Relaxed structures: LaScAl2O6

Hydrostatic pressure was applied to LaScAl2O6. The atoms and the lattice relaxed at each pressure.

LaScAl2O6 (Imm2), at 1.5 GPa, relaxed in PBEsol (VASP):
{"group": "Imm2", "cell": {"a": 5.278, "b": 7.377, "c": 5.206}, "sites": [["Al", "4d", 0, 0.2486, 0.5002], ["La", "2a", 0, 0, 0.9961], ["O", "2a", 0, 0, 0.4321], ["O", "2b", 0, 0.5, 0.6216], ["O", "8e", 0.2313, 0.302, 0.2295], ["Sc", "2b", 0, 0.5, 0.0319]]}

LaScAl2O6 (Imm2), at 3 GPa, relaxed in PBEsol (VASP):
{"group": "Imm2", "cell": {"a": 5.264, "b": 7.357, "c": 5.196}, "sites": [["Al", "4d", 0, 0.2487, 0.5003], ["La", "2a", 0, 0, 0.9963], ["O", "2a", 0, 0, 0.4326], ["O", "2b", 0, 0.5, 0.6212], ["O", "8e", 0.2313, 0.3017, 0.2295], ["Sc", "2b", 0, 0.5, 0.0314]]}

LaScAl2O6 (Imm2), at 4.5 GPa, relaxed in PBEsol (VASP):
{"group": "Imm2", "cell": {"a": 5.252, "b": 7.337, "c": 5.186}, "sites": [["Al", "4d", 0, 0.2488, 0.5003], ["La", "2a", 0, 0, 0.9964], ["O", "2a", 0, 0, 0.433], ["O", "2b", 0, 0.5, 0.6207], ["O", "8e", 0.2313, 0.3014, 0.2296], ["Sc", "2b", 0, 0.5, 0.031]]}
